Crystal record: CuSiAsTe (R3m)

This crystal was derived from CuGeAsTe (R3m) by replacing Ge by Si.

Method
We optimised the atoms and lattice with plane-wave r2SCAN in VASP, keeping the symmetry. We then ran the hybrid HSE06 (VASP) and RPA@r2SCAN (VASP) on the result. For comparison we relaxed it with PBEsol (VASP).

Computing times, on virtual CPUs of a shared Intel Xeon server
Method | k-points | One run
r2SCAN (VASP) | 11×11×11 | 2.5 min on 4 CPUs
PBEsol (VASP) | 11×11×11 | 2 min on 1 CPU
OFR2 (VASP) | 11×11×11 | 3.6 min on 2 CPUs
HSE06 (VASP) | 10×10×10 | 19 min on 16 CPUs
RPA@r2SCAN (VASP) | n/a | 2.2 h on 16 CPUs
One run is the wall time to compute the 4-atom cell from scratch, at fixed geometry with those k-points, plus any analysis of its bands, orbitals and charges, which differs between methods. HSE06 (VASP) takes its exact exchange from every second k-point along each axis. The RPA's time for a cell covers about twenty starts of its program, on the primitive cell and several k-meshes, which count as one run.

The RPA's numerical error is about 5 meV per atom in a crystal with a clear gap and 15 in one without, or at times three times that, so it doesn't resolve smaller differences. HSE06 tends to make a metal's bands too wide and its moments too large, so a GGA is often nearer to measurement. The density of states is a broadened average over interpolated bands, and can be 20% or more from the value at the Fermi level itself. The k-mesh alone can make changes of about 3% in the density of states, so its trend here is hardly resolved.

Structure
Trigonal, R3m (No. 160, hexagonal axes), with a = 4.034 Å, c = 19.931 Å
Cu 3a (0, 0, 0.9982)
Si 3a (0, 0, 0.5012)
As 3a (0, 0, 0.8807)
Te 3a (0, 0, 0.3756)

Properties
Method | Formation energy (eV/atom) | Volume per atom (Å³) | Density of states within 0.4 eV of E_F (states/eV per atom)
r2SCAN | −0.031 | 23.41 | 0.27
HSE06 | n/a | n/a | 0.18
PBEsol | 0.022 | 23.15 | 0.30
RPA@r2SCAN | −0.023 | n/a | n/a

It has no band gap in r2SCAN. It has none in HSE06 either.

Stability
At 0 K, the machine-learned potential PET-OMat-S finds no imaginary vibration in a supercell of 16 atoms.